Relaxed structures: LuPb2

Films of LuPb2 with (101) faces were cut to different thicknesses. Each has the bulk's composition, and bare surfaces. The in-plane lattice was held at the bulk's, and all atoms relaxed.

LuPb2 (I4/mmm), relaxed in r2SCAN:
{"group": "I4/mmm", "cell": {"a": 3.898, "c": 11.044}, "sites": [["Lu", "2a", 0, 0, 0], ["Pb", "4e", 0, 0, 0.3385]]}

LuPb2 (I4/mmm), relaxed in PBEsol:
{"group": "I4/mmm", "cell": {"a": 3.847, "c": 11.008}, "sites": [["Lu", "2a", 0, 0, 0], ["Pb", "4e", 0, 0, 0.3371]]}

LuPb2 (I4/mmm), relaxed in r2SCAN+rVV10+SOC:
{"group": "I4/mmm", "cell": {"a": 3.912, "c": 10.659}, "sites": [["Lu", "2a", 0, 0, 0], ["Pb", "4e", 0, 0, 0.3392]]}

The (101) surface of LuPb2 (I4/mmm), 3.6 Å film, relaxed in r2SCAN:
3
Lattice="3.8984 0 0 -1.9492 5.8558 0 0 0 15.4483" pbc="T T F"
Pb 1.949 1.213 6.521
Lu 1.949 4.581 7.724
Pb 0 2.093 8.928

The (101) surface of LuPb2 (I4/mmm), 3.6 Å film, relaxed in PBEsol:
3
Lattice="3.8469 0 0 -1.9234 5.8306 0 0 0 15.4483" pbc="T T F"
Pb 1.923 1.206 6.523
Lu 1.923 4.561 7.724
Pb 0 2.086 8.925

The (101) surface of LuPb2 (I4/mmm), 3.6 Å film, relaxed in r2SCAN+rVV10+SOC:
3
Lattice="3.912 0 0 -1.956 5.6755 0 0 0 15.4483" pbc="T T F"
Pb 1.956 1.195 6.544
Lu 1.956 4.44 7.724
Pb 0 2.009 8.904

The (101) surface of LuPb2 (I4/mmm), 7.3 Å film, relaxed in r2SCAN:
6
Lattice="3.8984 0 0 -1.9492 5.8558 0 0 0 19.0799" pbc="T T F"
Pb 1.949 0.831 6.797
Lu 1.949 4.127 7.577
Pb 0 2.327 9.256
Pb 0 5.56 9.824
Lu 1.949 3.76 11.502
Pb 0 1.201 12.283

The (101) surface of LuPb2 (I4/mmm), 7.3 Å film, relaxed in PBEsol:
6
Lattice="3.8469 0 0 -1.9234 5.8306 0 0 0 19.0799" pbc="T T F"
Pb 1.923 0.88 6.82
Lu 1.923 4.147 7.556
Pb 0 2.318 9.241
Pb 0 5.536 9.839
Lu 1.923 3.706 11.524
Pb 0 1.143 12.26

The (101) surface of LuPb2 (I4/mmm), 7.3 Å film, relaxed in r2SCAN+rVV10+SOC:
6
Lattice="3.912 0 0 -1.956 5.6755 0 0 0 19.0799" pbc="T T F"
Pb 1.956 0.828 6.75
Lu 1.956 4.036 7.6
Pb 0 2.234 9.252
Pb 0 5.411 9.828
Lu 1.956 3.609 11.48
Pb 0 1.142 12.33

The (101) surface of LuPb2 (I4/mmm), 10.9 Å film, relaxed in r2SCAN:
9
Lattice="3.8984 0 0 -1.9492 5.8558 0 0 0 22.7114" pbc="T T F"
Pb 1.949 1.001 6.673
Lu 1.949 4.443 7.62
Pb 0 2.359 8.984
Pb 0 5.745 9.968
Lu 1.949 3.306 11.356
Pb 0 0.868 12.743
Pb 0 4.254 13.728
Lu 1.949 2.17 15.092
Pb 1.949 5.612 16.038

The (101) surface of LuPb2 (I4/mmm), 10.9 Å film, relaxed in PBEsol:
9
Lattice="3.8469 0 0 -1.9234 5.8306 0 0 0 22.7114" pbc="T T F"
Pb 1.923 0.996 6.726
Lu 1.923 4.414 7.663
Pb 0 2.303 9.004
Pb 0 5.69 10.018
Lu 1.923 3.292 11.356
Pb 0 0.894 12.694
Pb 0 4.282 13.708
Lu 1.923 2.171 15.049
Pb 1.923 5.589 15.985

The (101) surface of LuPb2 (I4/mmm), 10.9 Å film, relaxed in r2SCAN+rVV10+SOC:
9
Lattice="3.912 0 0 -1.956 5.6755 0 0 0 22.7114" pbc="T T F"
Pb 1.956 1.086 6.663
Lu 1.956 4.354 7.618
Pb 0 2.319 9.01
Pb 0 5.585 9.972
Lu 1.956 3.205 11.356
Pb 0 0.824 12.739
Pb 0 4.09 13.701
Lu 1.956 2.055 15.093
Pb 1.956 5.323 16.048

The (101) surface of LuPb2 (I4/mmm), 14.5 Å film, relaxed in r2SCAN:
12
Lattice="3.8984 0 0 -1.9492 5.8558 0 0 0 26.343" pbc="T T F"
Pb 1.949 0.855 6.457
Lu 1.949 4.432 7.785
Pb 0 2.034 8.553
Pb 0 5.583 10.21
Lu 1.949 2.88 11.065
Pb 0 1.064 13.013
Pb 0 4.274 13.33
Lu 1.949 2.458 15.278
Pb 1.949 5.61 16.133
Pb 0 3.304 17.79
Lu 1.949 0.906 18.558
Pb 1.949 4.483 19.886

The (101) surface of LuPb2 (I4/mmm), 14.5 Å film, relaxed in PBEsol:
12
Lattice="3.8469 0 0 -1.9234 5.8306 0 0 0 26.343" pbc="T T F"
Pb 1.923 0.901 6.545
Lu 1.923 4.469 7.854
Pb 0 2.074 8.68
Pb 0 5.673 10.266
Lu 1.923 3.038 11.116
Pb 0 1.051 12.898
Pb 0 4.264 13.445
Lu 1.923 2.277 15.227
Pb 1.923 5.472 16.077
Pb 0 3.241 17.663
Lu 1.923 0.846 18.489
Pb 1.923 4.415 19.798

The (101) surface of LuPb2 (I4/mmm), 14.5 Å film, relaxed in r2SCAN+rVV10+SOC:
12
Lattice="3.912 0 0 -1.956 5.6755 0 0 0 26.343" pbc="T T F"
Pb 1.956 1.057 6.492
Lu 1.956 4.427 7.809
Pb 0 2.08 8.65
Pb 0 5.435 10.268
Lu 1.956 2.86 11.104
Pb 0 1.011 12.958
Pb 0 4.162 13.385
Lu 1.956 2.314 15.239
Pb 1.956 5.414 16.075
Pb 0 3.094 17.693
Lu 1.956 0.747 18.534
Pb 1.956 4.116 19.851
